Relaxed structures: HfCo6Ge4Si2

In HfCo6Ge4Si2, one Ge atom in 12 (site 1 of 3) was replaced by Zn, Ga or Pb. All runs used one cell of 39 atoms, in which the atoms and the lattice relaxed.

HfCo6Ge4Si2 (P312), relaxed in r2SCAN:
{"group": "P312", "cell": {"a": 4.958, "c": 7.594}, "sites": [["Co", "6l", 0.4996, 0.0002, 0.7505], ["Ge", "1d", "1/3", "2/3", 0.5], ["Ge", "1e", "2/3", "1/3", 0], ["Ge", "2g", 0, 0, 0.3412], ["Hf", "1a", 0, 0, 0], ["Si", "1c", "1/3", "2/3", 0], ["Si", "1f", "2/3", "1/3", 0.5]]}

HfCo6Ge4Si2 (started in P312), relaxed in PBEsol:
{"group": "P-6m2", "cell": {"a": 4.937, "c": 7.596}, "sites": [["Co", "6n", 0.0001, 0.5, 0.2491], ["Ge", "1c", "1/3", "2/3", 0], ["Ge", "1f", "2/3", "1/3", 0.5], ["Ge", "2g", 0, 0, 0.3409], ["Hf", "1a", 0, 0, 0], ["Si", "1d", "1/3", "2/3", 0.5], ["Si", "1e", "2/3", "1/3", 0]]}

HfCo6Ge4Si2 (P312), relaxed in r2SCAN+rVV10:
{"group": "P312", "cell": {"a": 4.942, "c": 7.582}, "sites": [["Co", "6l", 0.4988, 0.0002, 0.7506], ["Ge", "1d", "1/3", "2/3", 0.5], ["Ge", "1e", "2/3", "1/3", 0], ["Ge", "2g", 0, 0, 0.3412], ["Hf", "1a", 0, 0, 0], ["Si", "1c", "1/3", "2/3", 0], ["Si", "1f", "2/3", "1/3", 0.5]]}

Zn substituting for Ge (site 1 of 3) in HfCo6Ge4Si2 (P312), 1 in 12, relaxed in r2SCAN:
{"group": "R32", "cell": {"a": 8.56, "c": 22.911}, "sites": [["Co", "18f", 0.0178, 0.8422, 0.915], ["Co", "18f", 0.0184, 0.8429, 0.584], ["Co", "18f", 0.0212, 0.8436, 0.2512], ["Ge", "6c", 0, 0, 0.3334], ["Ge", "9e", 0, 0.6672, 0.5], ["Ge", "18f", 0.0009, 0.3319, 0.1142], ["Hf", "9d", 0, 0.3341, 0], ["Si", "3b", 0, 0, 0.5], ["Si", "6c", 0, 0, 0.1677], ["Si", "9d", 0, 0.6741, 0], ["Zn", "3a", 0, 0, 0]]}

Zn substituting for Ge (site 1 of 3) in HfCo6Ge4Si2 (P312), 1 in 12, relaxed in PBEsol:
{"group": "R32", "cell": {"a": 8.532, "c": 22.86}, "sites": [["Co", "18f", 0.0002, 0.8335, 0.5839], ["Co", "18f", 0.0022, 0.8347, 0.9148], ["Co", "18f", 0.0038, 0.8351, 0.251], ["Ge", "6c", 0, 0, 0.3335], ["Ge", "9e", 0, 0.6676, 0.5], ["Ge", "18f", 0.0004, 0.332, 0.1137], ["Hf", "9d", 0, 0.3344, 0], ["Si", "3b", 0, 0, 0.5], ["Si", "6c", 0, 0, 0.1678], ["Si", "9d", 0, 0.6744, 0], ["Zn", "3a", 0, 0, 0]]}

Zn substituting for Ge (site 1 of 3) in HfCo6Ge4Si2 (P312), 1 in 12, relaxed in r2SCAN+rVV10:
{"group": "R32", "cell": {"a": 8.534, "c": 22.868}, "sites": [["Co", "18f", 0.0175, 0.8421, 0.9151], ["Co", "18f", 0.0181, 0.8427, 0.5841], ["Co", "18f", 0.0209, 0.8435, 0.2512], ["Ge", "6c", 0, 0, 0.3334], ["Ge", "9e", 0, 0.6672, 0.5], ["Ge", "18f", 0.0008, 0.332, 0.1141], ["Hf", "9d", 0, 0.3339, 0], ["Si", "3b", 0, 0, 0.5], ["Si", "6c", 0, 0, 0.1677], ["Si", "9d", 0, 0.6739, 0], ["Zn", "3a", 0, 0, 0]]}

Ga substituting for Ge (site 1 of 3) in HfCo6Ge4Si2 (P312), 1 in 12, relaxed in r2SCAN:
{"group": "R32", "cell": {"a": 8.573, "c": 22.87}, "sites": [["Co", "18f", 0.0161, 0.8413, 0.9159], ["Co", "18f", 0.0166, 0.8419, 0.5838], ["Co", "18f", 0.0182, 0.8422, 0.2508], ["Ga", "3a", 0, 0, 0], ["Ge", "6c", 0, 0, 0.3334], ["Ge", "9e", 0, 0.6672, 0.5], ["Ge", "18f", 0.0005, 0.3321, 0.114], ["Hf", "9d", 0, 0.3354, 0], ["Si", "3b", 0, 0, 0.5], ["Si", "6c", 0, 0, 0.1672], ["Si", "9d", 0, 0.6712, 0]]}

Ga substituting for Ge (site 1 of 3) in HfCo6Ge4Si2 (P312), 1 in 12, relaxed in PBEsol:
{"group": "R32", "cell": {"a": 8.544, "c": 22.827}, "sites": [["Co", "18f", 0.0003, 0.8336, 0.5838], ["Co", "18f", 0.0012, 0.8339, 0.9157], ["Co", "18f", 0.0023, 0.8344, 0.2507], ["Ga", "3a", 0, 0, 0], ["Ge", "6c", 0, 0, 0.3334], ["Ge", "9e", 0, 0.6673, 0.5], ["Ge", "18f", 0.0002, 0.3322, 0.1137], ["Hf", "9d", 0, 0.3355, 0], ["Si", "3b", 0, 0, 0.5], ["Si", "6c", 0, 0, 0.1673], ["Si", "9d", 0, 0.6712, 0]]}

Ga substituting for Ge (site 1 of 3) in HfCo6Ge4Si2 (P312), 1 in 12, relaxed in r2SCAN+rVV10:
{"group": "R32", "cell": {"a": 8.545, "c": 22.832}, "sites": [["Co", "18f", 0.0161, 0.8413, 0.416], ["Co", "18f", 0.0165, 0.8418, 0.0839], ["Co", "18f", 0.0181, 0.8422, 0.7508], ["Ga", "3b", 0, 0, 0.5], ["Ge", "6c", 0, 0, 0.1666], ["Ge", "9d", 0, 0.6672, 0], ["Ge", "18f", 0.0004, 0.3322, 0.614], ["Hf", "9e", 0, 0.3353, 0.5], ["Si", "3a", 0, 0, 0], ["Si", "6c", 0, 0, 0.3328], ["Si", "9e", 0, 0.6711, 0.5]]}

Pb substituting for Ge (site 1 of 3) in HfCo6Ge4Si2 (P312), 1 in 12, relaxed in r2SCAN:
{"group": "R32", "cell": {"a": 8.645, "c": 22.992}, "sites": [["Co", "18f", 0.0006, 0.8336, 0.7514], ["Co", "18f", 0.001, 0.8309, 0.5891], ["Co", "18f", 0.003, 0.8355, 0.9159], ["Ge", "6c", 0, 0, 0.1665], ["Ge", "9d", 0, 0.6723, 0], ["Ge", "18f", 0, 0.3306, 0.6138], ["Hf", "9e", 0, 0.3456, 0.5], ["Pb", "3b", 0, 0, 0.5], ["Si", "3a", 0, 0, 0], ["Si", "6c", 0, 0, 0.3309], ["Si", "9e", 0, 0.6669, 0.5]]}

Pb substituting for Ge (site 1 of 3) in HfCo6Ge4Si2 (P312), 1 in 12, relaxed in PBEsol:
{"group": "R32", "cell": {"a": 8.605, "c": 23.0}, "sites": [["Co", "18f", 0.0001, 0.8302, 0.0888], ["Co", "18f", 0.002, 0.8344, 0.2514], ["Co", "18f", 0.0024, 0.8352, 0.4158], ["Ge", "6c", 0, 0, 0.3334], ["Ge", "9e", 0, 0.6722, 0.5], ["Ge", "18f", 0.0001, 0.3308, 0.8862], ["Hf", "9d", 0, 0.3454, 0], ["Pb", "3a", 0, 0, 0], ["Si", "3b", 0, 0, 0.5], ["Si", "6c", 0, 0, 0.169], ["Si", "9d", 0, 0.6671, 0]]}

Pb substituting for Ge (site 1 of 3) in HfCo6Ge4Si2 (P312), 1 in 12, relaxed in r2SCAN+rVV10:
{"group": "R32", "cell": {"a": 8.614, "c": 22.953}, "sites": [["Co", "18f", 0.0016, 0.8342, 0.2486], ["Co", "18f", 0.0031, 0.8319, 0.5889], ["Co", "18f", 0.0052, 0.8366, 0.9159], ["Ge", "6c", 0, 0, 0.1665], ["Ge", "9d", 0, 0.6723, 0], ["Ge", "18f", 0.0002, 0.3308, 0.3861], ["Hf", "9e", 0, 0.3452, 0.5], ["Pb", "3b", 0, 0, 0.5], ["Si", "3a", 0, 0, 0], ["Si", "6c", 0, 0, 0.3309], ["Si", "9e", 0, 0.667, 0.5]]}
